Computed properties of MnNiInSn (F-43m)

This crystal was modelled from MnNiGaSn (F-43m; itself made from Ni2MnSn by substitution) by replacing Ga by In.

Method
Structure relaxed by PBE in the program GPAW. Also run on that structure: MS2 (VASP). Relaxed separately: the machine-learned potential PET-OMat-S and AM05 (VASP).

Computing times, on virtual CPUs of a shared server
Method | k-points | One run
PBE (GPAW) | 11×11×11 | 1.8 min on 4 CPUs
AM05 (VASP) | 11×11×11 | not given
MS2 (VASP) | 11×11×11 | not given
PET-OMat-S | n/a | under 1 s on 1 CPU
One run is the wall time to compute the 4-atom cell from scratch, at fixed geometry with those k-points, plus any analysis of its bands, orbitals and charges, which differs between methods.

A machine-learned potential finds that this structure, once disturbed, distorts and gains at least 305 meV per atom. The density of states is a broadened average over interpolated bands, and can be 20% or more from the value at the Fermi level itself. The formation energy's elemental references include antiferromagnetic fcc Mn. The Fermi velocity is from interpolated bands, which at times puts it 10 to 20% too low. Bulk MnNiInSn was computed with parallel spins. At its relaxed geometry under PBE, one antiparallel start ends about 35 meV per magnetic atom higher, and no other order was tried.

Structure
The crystal is cubic (F-43m). Its primitive cell in extended XYZ format, in Å:
4
Lattice="0 3.3178 3.3178 3.3178 0 3.3178 3.3178 3.3178 0" pbc="T T T"
Mn 0 0 0
Ni 1.659 1.659 1.659
In 4.977 4.977 4.977
Sn 3.318 3.318 3.318

Stability
At 0 K, PET-OMat-S finds it unstable, with imaginary vibration in a supercell of 32 atoms (down to 74i cm⁻¹). In PBE it is unstable against its elements.

Properties
Property | PBE | PET-OMat-S | MS2 | AM05
Formation energy (eV/atom) | 0.344 | 0.309 | n/a | 0.343
Spin moment per atom (μB) | 0.99 | n/a | 1.02 | 0.96
Volume per atom (Å³) | 18.26 | 18.37 | n/a | 17.26
Density of states at E_F (states/eV per atom) | 0.47 | n/a | 0.44 | 0.51
Mean Fermi velocity (10⁵ m/s) | 4.6 | n/a | 5.3 | 4.1

It has no band gap in PBE, and the states at the Fermi level are mainly Mn d and Ni d.